Relaxed structures: NiS

Biaxial strain was applied to NiS in the (0001) plane. Positive strain is tensile. The atoms and the rest of the lattice relaxed, so that the only stress is the imposed one.

NiS (P63/mmc), +1.2% biaxial strain in the (0001) plane, relaxed in PBE:
{"group": "P6_3/mmc", "cell": {"a": 3.492, "c": 5.136}, "sites": [["Ni", "2a", 0, 0, 0], ["S", "2c", "1/3", "2/3", 0.25]]}

NiS (P63/mmc), +2.4% biaxial strain in the (0001) plane, relaxed in PBE:
{"group": "P6_3/mmc", "cell": {"a": 3.534, "c": 5.087}, "sites": [["Ni", "2a", 0, 0, 0], ["S", "2c", "1/3", "2/3", 0.25]]}

NiS (P63/mmc), +3.6% biaxial strain in the (0001) plane, relaxed in PBE:
{"group": "P6_3/mmc", "cell": {"a": 3.575, "c": 5.041}, "sites": [["Ni", "2a", 0, 0, 0], ["S", "2c", "1/3", "2/3", 0.25]]}

NiS (P63/mmc), +3.6% biaxial strain in the (0001) plane, other dimensions held, relaxed in PBE:
{"group": "P6_3/mmc", "cell": {"a": 3.575, "c": 5.19}, "sites": [["Ni", "2a", 0, 0, 0], ["S", "2c", "1/3", "2/3", 0.25]]}
